Relaxed structures: SiO2

In SiO2, one Si atom in 12 was replaced by Li, Cu or Au. All runs used one cell of 36 atoms, in which the atoms and the lattice relaxed.

Li substituting for Si in SiO2 (P6322), 1 in 12, spin-polarized, relaxed in HSE06:
{"group": "P3", "cell": {"a": 8.906, "c": 8.7}, "sites": [["Li", "1b", "1/3", "2/3", 0.0742], ["O", "1a", 0, 0, 0.2523], ["O", "1b", "1/3", "2/3", 0.2744], ["O", "1c", "2/3", "1/3", 0.2462], ["O", "3d", 0.041, 0.1875, 0.4966], ["O", "3d", 0.1493, 0.5214, 0.5314], ["O", "3d", 0.1814, 0.4435, 0.9703], ["O", "3d", 0.1944, 0.0709, 0.0065], ["O", "3d", 0.332, 0.0335, 0.7467], ["O", "3d", 0.4803, 0.1846, 0.4903], ["O", "3d", 0.5187, 0.148, 0.9995], ["Si", "1a", 0, 0, 0.0697], ["Si", "1a", 0, 0, 0.4371], ["Si", "1b", "1/3", "2/3", 0.4533], ["Si", "1c", "2/3", "1/3", 0.0634], ["Si", "1c", "2/3", "1/3", 0.4309], ["Si", "3d", 0.3299, 0.0248, 0.9291], ["Si", "3d", 0.3334, 0.0038, 0.5624]]}

Li substituting for Si in SiO2 (P6322), 1 in 12, spin-polarized, relaxed in PBEsol:
{"group": "P3", "cell": {"a": 8.93, "c": 8.65}, "sites": [["Li", "1a", 0, 0, 0.0555], ["O", "1a", 0, 0, 0.2675], ["O", "1b", "1/3", "2/3", 0.2486], ["O", "1c", "2/3", "1/3", 0.2458], ["O", "3d", 0.0428, 0.1879, 0.5199], ["O", "3d", 0.1448, 0.5213, 0.4958], ["O", "3d", 0.1859, 0.4815, 0.9981], ["O", "3d", 0.2217, 0.0636, 0.9964], ["O", "3d", 0.3599, 0.0081, 0.7485], ["O", "3d", 0.4775, 0.189, 0.4927], ["O", "3d", 0.5531, 0.1366, 0.9967], ["Si", "1a", 0, 0, 0.4547], ["Si", "1b", "1/3", "2/3", 0.063], ["Si", "1b", "1/3", "2/3", 0.4347], ["Si", "1c", "2/3", "1/3", 0.0599], ["Si", "1c", "2/3", "1/3", 0.4312], ["Si", "3d", 0.3395, 0.0025, 0.5629], ["Si", "3d", 0.3578, 0.0072, 0.9353]]}

Li substituting for Si in SiO2 (P6322), 1 in 12, spin-polarized, relaxed in r2SCAN:
{"group": "P3", "cell": {"a": 8.873, "c": 8.619}, "sites": [["Li", "1c", "2/3", "1/3", 0.9443], ["O", "1a", 0, 0, 0.7495], ["O", "1b", "1/3", "2/3", 0.7509], ["O", "1c", "2/3", "1/3", 0.7377], ["O", "3d", 0.0234, 0.6839, 0.2508], ["O", "3d", 0.0452, 0.8557, 0.5024], ["O", "3d", 0.1433, 0.62, 0.5042], ["O", "3d", 0.1868, 0.1474, 0.9987], ["O", "3d", 0.2186, 0.749, 0.9992], ["O", "3d", 0.4786, 0.2883, 0.4818], ["O", "3d", 0.5151, 0.4089, 0.0151], ["Si", "1a", 0, 0, 0.5635], ["Si", "1a", 0, 0, 0.9347], ["Si", "1b", "1/3", "2/3", 0.5651], ["Si", "1b", "1/3", "2/3", 0.9361], ["Si", "1c", "2/3", "1/3", 0.5532], ["Si", "3d", 0.0033, 0.6685, 0.4374], ["Si", "3d", 0.0263, 0.687, 0.0653]]}

Cu substituting for Si in SiO2 (P6322), 1 in 12, spin-polarized, relaxed in HSE06:
{"group": "P3", "cell": {"a": 8.764, "c": 8.649}, "sites": [["Cu", "1a", 0, 0, 0.0655], ["O", "1a", 0, 0, 0.2671], ["O", "1b", "1/3", "2/3", 0.2462], ["O", "1c", "2/3", "1/3", 0.2503], ["O", "3d", 0.0013, 0.3553, 0.7488], ["O", "3d", 0.0524, 0.1927, 0.5167], ["O", "3d", 0.14, 0.526, 0.4924], ["O", "3d", 0.1928, 0.4722, 0.9999], ["O", "3d", 0.2166, 0.0788, 0.9858], ["O", "3d", 0.4734, 0.1931, 0.4981], ["O", "3d", 0.5364, 0.1371, 0.0021], ["Si", "1a", 0, 0, 0.4528], ["Si", "1b", "1/3", "2/3", 0.0616], ["Si", "1b", "1/3", "2/3", 0.4312], ["Si", "1c", "2/3", "1/3", 0.0653], ["Si", "1c", "2/3", "1/3", 0.4356], ["Si", "3d", 0.338, 0, 0.5641], ["Si", "3d", 0.344, 0.0018, 0.9336]]}

Cu substituting for Si in SiO2 (P6322), 1 in 12, spin-polarized, relaxed in PBEsol:
{"group": "P3", "cell": {"a": 8.747, "c": 8.699}, "sites": [["Cu", "1a", 0, 0, 0.9328], ["O", "1a", 0, 0, 0.7301], ["O", "1b", "1/3", "2/3", 0.7547], ["O", "1c", "2/3", "1/3", 0.7491], ["O", "3d", 0.0013, 0.6425, 0.2514], ["O", "3d", 0.0579, 0.8623, 0.4808], ["O", "3d", 0.1371, 0.6084, 0.509], ["O", "3d", 0.195, 0.7251, 0.0008], ["O", "3d", 0.2176, 0.1355, 0.0176], ["O", "3d", 0.4704, 0.2745, 0.5019], ["O", "3d", 0.5378, 0.403, 0.9966], ["Si", "1a", 0, 0, 0.5443], ["Si", "1b", "1/3", "2/3", 0.5701], ["Si", "1b", "1/3", "2/3", 0.9394], ["Si", "1c", "2/3", "1/3", 0.5642], ["Si", "1c", "2/3", "1/3", 0.934], ["Si", "3d", 0.3391, 0.3389, 0.4356], ["Si", "3d", 0.3433, 0.3413, 0.0667]]}

Cu substituting for Si in SiO2 (P6322), 1 in 12, spin-polarized, relaxed in r2SCAN:
{"group": "P3", "cell": {"a": 8.698, "c": 8.668}, "sites": [["Cu", "1a", 0, 0, 0.9335], ["O", "1a", 0, 0, 0.7306], ["O", "1b", "1/3", "2/3", 0.7546], ["O", "1c", "2/3", "1/3", 0.749], ["O", "3d", 0.0011, 0.6427, 0.2514], ["O", "3d", 0.0586, 0.8627, 0.4812], ["O", "3d", 0.1368, 0.6076, 0.5087], ["O", "3d", 0.1952, 0.7258, 0.0007], ["O", "3d", 0.218, 0.1354, 0.0175], ["O", "3d", 0.4701, 0.2738, 0.5017], ["O", "3d", 0.5384, 0.4039, 0.9966], ["Si", "1a", 0, 0, 0.5449], ["Si", "1b", "1/3", "2/3", 0.5701], ["Si", "1b", "1/3", "2/3", 0.939], ["Si", "1c", "2/3", "1/3", 0.5642], ["Si", "1c", "2/3", "1/3", 0.9337], ["Si", "3d", 0.3389, 0.3388, 0.4355], ["Si", "3d", 0.3439, 0.3419, 0.0668]]}

Au substituting for Si in SiO2 (P6322), 1 in 12, spin-polarized, relaxed in HSE06:
{"group": "P3", "cell": {"a": 8.761, "c": 8.752}, "sites": [["Au", "1a", 0, 0, 0.9232], ["O", "1a", 0, 0, 0.7041], ["O", "1b", "1/3", "2/3", 0.7592], ["O", "1c", "2/3", "1/3", 0.7477], ["O", "3d", 0.0002, 0.6138, 0.2535], ["O", "3d", 0.0485, 0.8565, 0.4573], ["O", "3d", 0.1411, 0.6193, 0.517], ["O", "3d", 0.1913, 0.7191, 0.0023], ["O", "3d", 0.2221, 0.1411, 0.0476], ["O", "3d", 0.473, 0.2801, 0.5036], ["O", "3d", 0.5404, 0.4051, 0.9915], ["Si", "1a", 0, 0, 0.5192], ["Si", "1b", "1/3", "2/3", 0.5764], ["Si", "1b", "1/3", "2/3", 0.9417], ["Si", "1c", "2/3", "1/3", 0.5649], ["Si", "1c", "2/3", "1/3", 0.9307], ["Si", "3d", 0.345, 0.3443, 0.4323], ["Si", "3d", 0.355, 0.3516, 0.0727]]}

Au substituting for Si in SiO2 (P6322), 1 in 12, spin-polarized, relaxed in PBEsol:
{"group": "P3", "cell": {"a": 8.725, "c": 8.796}, "sites": [["Au", "1b", "1/3", "2/3", 0.0784], ["O", "1a", 0, 0, 0.253], ["O", "1b", "1/3", "2/3", 0.2976], ["O", "1c", "2/3", "1/3", 0.2394], ["O", "3d", 0.0603, 0.1972, 0.4972], ["O", "3d", 0.1377, 0.5266, 0.5443], ["O", "3d", 0.196, 0.442, 0.9517], ["O", "3d", 0.2004, 0.0748, 0.0096], ["O", "3d", 0.3338, 0.0556, 0.7464], ["O", "3d", 0.4707, 0.1919, 0.4814], ["O", "3d", 0.5275, 0.1355, 0.9963], ["Si", "1a", 0, 0, 0.07], ["Si", "1a", 0, 0, 0.4356], ["Si", "1b", "1/3", "2/3", 0.4828], ["Si", "1c", "2/3", "1/3", 0.0568], ["Si", "1c", "2/3", "1/3", 0.4219], ["Si", "3d", 0.3299, 0.0167, 0.9267], ["Si", "3d", 0.3326, 0.0117, 0.5679]]}

Au substituting for Si in SiO2 (P6322), 1 in 12, spin-polarized, relaxed in r2SCAN:
{"group": "P3", "cell": {"a": 8.675, "c": 8.768}, "sites": [["Au", "1c", "2/3", "1/3", 0.9217], ["O", "1a", 0, 0, 0.761], ["O", "1b", "1/3", "2/3", 0.7464], ["O", "1c", "2/3", "1/3", 0.7011], ["O", "3d", 0.0547, 0.8585, 0.5191], ["O", "3d", 0.0572, 0.7239, 0.2537], ["O", "3d", 0.1357, 0.6056, 0.5024], ["O", "3d", 0.1981, 0.1389, 0.004], ["O", "3d", 0.2079, 0.7419, 0.9896], ["O", "3d", 0.4707, 0.2773, 0.4542], ["O", "3d", 0.529, 0.4201, 0.051], ["Si", "1a", 0, 0, 0.5786], ["Si", "1a", 0, 0, 0.9432], ["Si", "1b", "1/3", "2/3", 0.564], ["Si", "1b", "1/3", "2/3", 0.929], ["Si", "1c", "2/3", "1/3", 0.5161], ["Si", "3d", 0.0127, 0.6786, 0.4317], ["Si", "3d", 0.0212, 0.6844, 0.0739]]}
